Relaxed structures: Sb4SeTe5

One point defect at a time was put into Sb4SeTe5: Se-on-Sb antisite (site 1 of 4); Te-on-Sb antisite (site 3 of 4); Te vacancy (site 5 of 5). The perfect cell has 30 atoms. Its lattice was held, and the atoms relaxed.

Sb4SeTe5 (P1), relaxed in PBE (VASP):
30
Lattice="0.8759 4.2875 -7.373 -10.5871 -2.1437 0.0193 -0.8759 8.575 7.373" pbc="T T T"
Sb -1.488 4.284 -5.105
Te -6.317 2.147 -4.446
Te 0.422 6.432 -3.7
Se -3.162 4.288 -2.872
Se -3.162 8.575 -2.872
Sb -8.363 2.146 -2.201
Sb -8.363 6.434 -2.201
Sb -1.831 2.137 -1.508
Sb -1.831 6.425 -1.508
Te -6.76 0.003 -0.791
Te -6.76 4.29 -0.791
Te -6.76 8.577 -0.791
Te -0.053 0 -0.001
Te -0.053 4.288 -0.001
Te -0.053 8.575 -0.001
Te -3.879 2.14 0.79
Te -3.879 6.428 0.79
Te -3.879 10.715 0.79
Sb -8.727 0.004 1.479
Sb -8.727 4.291 1.479
Sb -8.727 8.579 1.479
Sb -2.364 4.284 2.268
Sb -2.364 8.571 2.268
Te -7.192 2.147 2.927
Te -7.192 6.434 2.927
Te -0.454 6.432 3.673
Te -0.454 10.719 3.673
Se -4.038 8.575 4.501
Sb -9.239 6.434 5.172
Sb -2.707 6.425 5.865

A neutral Se-on-Sb antisite (site 1 of 4) in Sb4SeTe5 (P1), 30-atom cell, relaxed in PBE (VASP):
30
Lattice="0.8759 4.2875 -7.373 -10.5871 -2.1437 0.0193 -0.8759 8.575 7.373" pbc="T T T"
Te 0.771 4.299 -7.316
Se -1.727 4.498 -4.981
Te -6.278 2.164 -4.438
Te -10.103 4.361 -3.624
Se -3.1 4.393 -2.985
Se -3.155 8.571 -2.886
Sb -8.345 2.154 -2.188
Sb -8.357 6.417 -2.245
Sb -1.673 1.977 -1.551
Sb -1.756 6.451 -1.487
Sb -1.934 10.655 -1.487
Te -6.773 0.015 -0.792
Te -6.756 4.267 -0.786
Te -6.639 8.646 -0.776
Te -0.022 4.287 -0.007
Te -0.059 8.615 0.034
Te -4.073 10.495 0.607
Te -3.877 6.333 0.76
Te -3.844 2.055 0.919
Sb -8.715 0.003 1.463
Sb -8.78 4.288 1.495
Sb -8.547 8.563 1.467
Sb -2.409 8.564 2.179
Sb -2.329 4.29 2.279
Te -7.201 2.174 2.933
Te -7.202 6.445 2.973
Te -0.488 10.725 3.641
Te -0.458 6.456 3.676
Se -4.031 8.562 4.5
Sb -9.337 6.489 5.187

A neutral Te-on-Sb antisite (site 3 of 4) in Sb4SeTe5 (P1), 30-atom cell, relaxed in PBE (VASP):
30
Lattice="0.8759 4.2875 -7.373 -10.5871 -2.1437 0.0193 -0.8759 8.575 7.373" pbc="T T T"
Sb -1.446 4.241 -5.122
Te -6.29 2.186 -4.415
Te 0.372 2.138 -3.687
Te 0.442 6.43 -3.711
Se -3.167 8.486 -2.909
Se -3.11 4.316 -2.799
Sb -8.344 2.14 -2.217
Sb -8.414 6.431 -2.181
Sb -1.79 6.454 -1.506
Te -1.812 2.216 -1.428
Te -6.733 0.012 -0.784
Te -6.784 4.282 -0.798
Te -6.77 8.591 -0.773
Te -0.154 0.021 -0.047
Te -10.55 2.258 0.105
Te -10.574 6.465 0.05
Te -3.827 2.176 0.749
Te -3.875 6.392 0.732
Te -3.916 10.711 0.805
Sb -8.752 4.291 1.438
Sb -8.678 0.027 1.499
Sb -8.71 8.582 1.512
Sb -2.321 4.296 2.288
Sb -2.469 8.507 2.276
Te -7.192 2.14 2.91
Te -7.17 6.548 2.972
Te -0.463 6.452 3.692
Se -4.191 8.247 4.345
Sb -9.197 6.452 5.17
Sb -2.772 6.429 5.792

A neutral Te vacancy (site 5 of 5) in Sb4SeTe5 (P1), 30-atom cell, relaxed in PBE (VASP):
29
Lattice="0.8759 4.2875 -7.373 -10.5871 -2.1437 0.0193 -0.8759 8.575 7.373" pbc="T T T"
Te 0.752 4.289 -7.324
Sb -1.509 4.688 -4.744
Te -6.219 2.109 -4.534
Te 0.432 2.22 -3.673
Se -3.345 4.316 -2.856
Se -3.176 8.493 -2.936
Sb -8.275 2.164 -2.158
Sb -8.319 6.412 -2.173
Sb -1.738 6.292 -2.027
Sb -1.773 1.999 -1.444
Sb -1.844 10.657 -1.383
Te -6.82 8.493 -0.874
Te -6.81 0.058 -0.78
Te -6.689 4.313 -0.738
Te -10.524 2.159 -0.034
Te -0.021 8.556 -0.012
Te -3.87 10.633 0.726
Te -3.92 2.172 0.824
Te -3.84 6.444 0.888
Sb -8.617 0.036 1.483
Sb -8.757 4.248 1.49
Sb -8.745 8.495 1.481
Sb -2.477 4.314 2.231
Sb -2.398 8.581 2.258
Te -7.123 2.168 2.924
Te -7.248 6.46 2.98
Te -10.992 4.271 3.677
Se -4.025 8.605 4.552
Sb -9.437 6.416 5.086
